Cubic Mn2FeSn from first principles

Mn2FeSn was built from Mn2FeGe (F-43m) by replacing Ge by Sn.

Structure relaxed by r2SCAN in our DFT code. Relaxed separately: the hybrid HSE06 (our DFT code).

Computing times, on virtual CPUs of a shared AMD EPYC server
Method | k-points | One run
r2SCAN (our DFT code) | 11×11×11 | 51 s on 1 CPU
rMGGAC (VASP) | 11×11×11 | not given
r2SCAN+rVV10 (our DFT code) | 11×11×11 | 29 s on 1 CPU
HSE06 (our DFT code) | 9×9×9 | 48 s on 8 CPUs
HSE03 (our DFT code) | 9×9×9 | 53 s on 8 CPUs
PBEsol+DMFT (w2dynamics) | 16×16×16 | not given
One run is the wall time to compute the 4-atom cell from scratch, at fixed geometry with those k-points, plus any analysis of its bands, orbitals and charges, which differs between methods. DMFT's k-points and times are for primitive cells, which can have fewer atoms, and one run covers its bands and all the iterations of its loop.

r2SCAN tends to overstate a metal's moments. The formation energy's elemental references include antiferromagnetic fcc Mn. HSE06 tends to make a metal's bands too wide and its moments too large, so a GGA is often nearer to measurement. The density of states is a broadened average over interpolated bands, and can be 20% or more from the value at the Fermi level itself. The spins were started parallel, and another order may lie lower.

The crystal is cubic (F-43m). Its primitive cell in JSON:
{"lattice_angstrom": [[0.0, 3.1011, 3.1011], [3.1011, 0.0, 3.1011], [3.1011, 3.1011, 0.0]], "species": ["Mn", "Mn", "Fe", "Sn"], "fractional": [[0.0, 0.0, 0.0], [0.75, 0.75, 0.75], [0.5, 0.5, 0.5], [0.25, 0.25, 0.25]]}

Property | Method and value
Formation energy (eV/atom) | r2SCAN gives 0.126, HSE06 gives 0.167
Spin moment per atom (μB) | r2SCAN gives 2.32, HSE06 gives 2.84
Volume per atom (Å³) | r2SCAN gives 14.91, HSE06 gives 17.06
Density of states at E_F (states/eV per atom) | r2SCAN gives 1.10, HSE06 gives 0.47

It has no band gap in r2SCAN, and the states at the Fermi level are mainly Fe d and Mn d. It has none in HSE06 or HSE03 either. The machine-learned potential PET-OMat-S disagrees on the volume per atom, giving 13.53 Å³. RPA@PBEsol in the program VASP has no result, as its orbitals don't keep the cell's spin state. Dynamical mean-field theory (PBEsol+DMFT in w2dynamics; U = 6.6 eV and J = 0.82 eV on Fe d; U = 6 eV and J = 0.76 eV on Mn d) describes the paramagnet at 600 K. Such results depend on U and J. The paramagnet is a bad metal, in which d electrons of Mn scatter too strongly to form quasiparticles, so it has no mass enhancement. It has unscreened d moments of up to 3.5 μB.

A sample of this composition has been made, with a cell that fits P63/mmc (Hanggai et al., 2025).

At 0 K, r2SCAN finds it unstable, with imaginary vibration at the zone centre (down to 97i cm⁻¹), though PBEsol in our DFT code finds no imaginary vibration at the zone centre. In r2SCAN it is unstable against its elements.